Trigonal Sr2Al3Zn from first principles

Sr2Al3Zn was modelled from Sr2Al3Sn (R-3m) by replacing Sn by Zn.

Method
Our DFT code relaxed the cell in r2SCAN, with our DFT code's soft PAW datasets, plane waves to 500 eV, Gaussian smearing of 0.1 eV. A copy was also relaxed with PBEsol (our DFT code).

Computing times, on virtual CPUs of a shared AMD EPYC server
Method | k-points | One run
r2SCAN (our DFT code) | 8×8×8 | 45 s on 1 CPU
PBEsol (our DFT code) | 8×8×8 | 28 s on 1 CPU
OFR2 (VASP) | 8×8×8 | not given
rSCAN (VASP) | 8×8×8 | not given
HSE06 (our DFT code) | 7×7×7 | 38 s on 4 CPUs
HSE12s (our DFT code) | 7×7×7 | 45 s on 4 CPUs
One run is the wall time to compute the 6-atom cell from scratch, at fixed geometry with those k-points, plus any analysis of its bands, orbitals and charges, which differs between methods.

The plasma energy is the unscreened one, from the bands' slopes on the Fermi surface, which was sampled on a fine grid of its own, and not on the k-mesh. It is not the plasmon's energy, which is shifted by transitions between bands. Among metals that have been measured, Drude fits to optical data mostly come within 10% of such values for simple and noble metals. They are up to about 40% lower for transition metals and their compounds, and lower still for strongly correlated ones. The mean over directions is a root mean square. The resistivity is only the part that phonons cause in a perfect, ordered crystal, by the Boltzmann equation with harmonic phonons and no thermal expansion. In tests, half of 74 compounds measured 1.1 to 2 times r2SCAN's value, or 1.2 to 2.1 times PBEsol's, in part from their defects. A quarter measured more, carbides often several times as much, and a few about a third less than was computed. The mean over directions is the inverse of the mean conductivity, and is near a polycrystal's value.

Structure
The crystal is trigonal (R-3m). Its primitive cell in POSCAR format:
Sr2Al3Zn
1.0
2.9113 1.6809 4.7267
-2.9113 1.6809 4.7267
0 -3.3617 4.7267
Al Sr Zn
3 2 1
Direct
0 0 0.5
0.5 0 0
0 0.5 0
0.3762 0.3762 0.3762
0.6238 0.6238 0.6238
0 0 0

Properties
Property | Method and value
Formation energy (eV/atom) | r2SCAN gives −0.260, PBEsol gives −0.250
Volume per atom (Å³) | r2SCAN gives 23.13, PBEsol gives 22.50
Resistivity from phonons at 300 K (mean over directions), in μΩ cm | r2SCAN gives 21.7, PBEsol gives 20.7
Drude plasma energy (mean over directions), in eV | r2SCAN gives 5.45, PBEsol gives 5.35

It has no band gap in r2SCAN, and the states at the Fermi level are mainly Al p. It has none in HSE06 or HSE12s either.

Stability
At 0 K, r2SCAN finds no imaginary vibration in a supercell of 48 atoms.